Relaxed structures: TaReS2Se2

In TaReS2Se2, every Ta atom was replaced by Nb or Mo. Each began in the structure of TaReS2Se2, and the atoms and the lattice relaxed within its symmetry.

TaReS2Se2 (P3m1), unstable to distortion according to a learned potential, relaxed in r2SCAN+rVV10 (VASP):
{"group": "P3m1", "cell": {"a": 3.359, "c": 12.305}, "sites": [["Re", "1c", "2/3", "1/3", 0.2595], ["S", "1a", 0, 0, 0.3738], ["S", "1c", "2/3", "1/3", 0.6174], ["Se", "1a", 0, 0, 0.1291], ["Se", "1c", "2/3", "1/3", 0.8797], ["Ta", "1a", 0, 0, 0.7405]]}

NbReS2Se2 (P3m1), unstable to distortion according to a learned potential, relaxed in r2SCAN+rVV10 (VASP):
{"group": "P3m1", "cell": {"a": 3.359, "c": 12.259}, "sites": [["Nb", "1a", 0, 0, 0.7405], ["Re", "1c", "2/3", "1/3", 0.2594], ["S", "1a", 0, 0, 0.3743], ["S", "1c", "2/3", "1/3", 0.6169], ["Se", "1a", 0, 0, 0.1284], ["Se", "1c", "2/3", "1/3", 0.8806]]}

MoReS2Se2 (P3m1), unstable to distortion according to a learned potential, relaxed in r2SCAN+rVV10 (VASP):
{"group": "P3m1", "cell": {"a": 3.245, "c": 12.614}, "sites": [["Mo", "1a", 0, 0, 0.74], ["Re", "1c", "2/3", "1/3", 0.2622], ["S", "1a", 0, 0, 0.3775], ["S", "1c", "2/3", "1/3", 0.6195], ["Se", "1a", 0, 0, 0.1261], ["Se", "1c", "2/3", "1/3", 0.8746]]}
